Tetragonal Cd2GeO4 from first principles

This crystal was modelled from Ca2GeO4 (I4/mmm) by replacing Ca by Pb, then replacing Pb by Cd.

VASP relaxed the cell in r2SCAN, with PBE PAW potentials (O, Ge_d, Cd), a 520 eV cutoff, Gaussian smearing of 0.1 eV. That geometry also served for the hybrid HSE06 (VASP). A copy was also relaxed with PBEsol (GPAW).

Computing times, on virtual CPUs of a shared Intel Xeon server
Method | k-points | One run
r2SCAN (VASP) | 10×10×10 | not given
PBEsol (GPAW) | 10×10×10 | 2.4 min on 6 CPUs
LAK (VASP) | 10×10×10 | not given
DD-RSH-CAM (VASP) | 6×6×6 | not given
HSE06 (VASP) | 6×6×6 | not given
RPA@r2SCAN (VASP) | n/a | not given
HSE06+BSE (VASP) | 6×6×6 | not given
One run is the wall time to compute the 7-atom cell from scratch, at fixed geometry with those k-points, plus any analysis of its bands, orbitals and charges, which differs between methods. One run of DD-RSH-CAM (VASP) leaves out the run for its permittivity. The time of a method with +BSE in its name includes its semilocal bands and screening, but not the run whose gap it borrows. The RPA's time for a cell covers about twenty starts of its program, on the primitive cell and several k-meshes, which count as one run.

A machine-learned potential finds that this structure, once disturbed, distorts and gains at least 132 meV per atom. Optical values are for the mean permittivity over polarisations, from direct transitions, broadened by 0.1 eV or more, and lack excitons, local fields and phonons. They have a k-mesh of their own (16×16×16), which can leave them a few per cent off. For HSE06 they come from the transitions of r2SCAN, all moved by the difference between the direct gaps, which can jump by a few tenths of an eV where that gap changes its k-point or its bands. The onset of absorption is not the band gap. In tests on known crystals, it was typically 23% too low in PBEsol and 8% too low in r2SCAN, but 9% too high with the hybrid HSE06. In tests on transparent crystals, the index at 589 nm was typically 11% too high in PBEsol and 6% too high in r2SCAN, and 3 or 4% off with the hybrid HSE06.

The crystal is tetragonal (I4/mmm). Its primitive cell in extended XYZ format, in Å:
7
Lattice="-3.7136 0 0 0 3.7136 0 1.8568 -1.8568 -5.8456" pbc="T T T"
O 0 1.857 0
O -1.857 0 0
O -1.857 1.857 -3.948
O 0 0 -1.898
Cd -1.857 1.857 -1.753
Cd 0 0 -4.092
Ge 0 0 0

Ge has 6 O at 1.86 to 1.90 Å.

Band gap (eV): r2SCAN gives 1.30, HSE06 gives 2.31, PBEsol gives 0.71
Formation energy (eV/atom): r2SCAN gives −1.374, PBEsol gives −1.184
Volume per atom (Å³): r2SCAN gives 11.52, PBEsol gives 11.49
Onset of strong absorption (10 per μm), in eV: r2SCAN gives 3.18, HSE06 gives 3.86, PBEsol gives 2.66
Reflectance at 589 nm (%): r2SCAN gives 16.1, HSE06 gives 12.4, PBEsol gives 18.3
Refractive index at 589 nm: r2SCAN gives 2.34, HSE06 gives 2.09, PBEsol gives 2.46

In r2SCAN the gap is indirect; the valence edge is mainly O p; the conduction edge is mainly Cd s and O s. The hybrid DD-RSH-CAM in the program VASP disagrees on the band gap, giving 3.03 eV. Excitons were added by the Bethe-Salpeter equation (HSE06+BSE, in VASP), on r2SCAN bands moved rigidly to the gap of HSE06. The equation's k-mesh and limited bands can put its refractive index 5% off, or 10% near the absorption edge. HSE06's gap is often 1 to 3 eV too narrow in a wide-gap crystal, and about 1 eV in a thin film, which puts the excitons too low by as much, and an index up to 15% too high. In HSE06+BSE, the mean refractive index at 589 nm is 2.34.

At 0 K, BEEF-vdW in the program VASP finds it unstable, with imaginary vibration at the zone centre (down to 80i cm⁻¹). The RPA's numerical error is about 5 meV per atom in a crystal with a clear gap and 15 in one without, or at times three times that, so it doesn't resolve smaller differences. In RPA@r2SCAN (VASP), at the r2SCAN geometry, this crystal's formation energy from the elements is −1.377 eV/atom.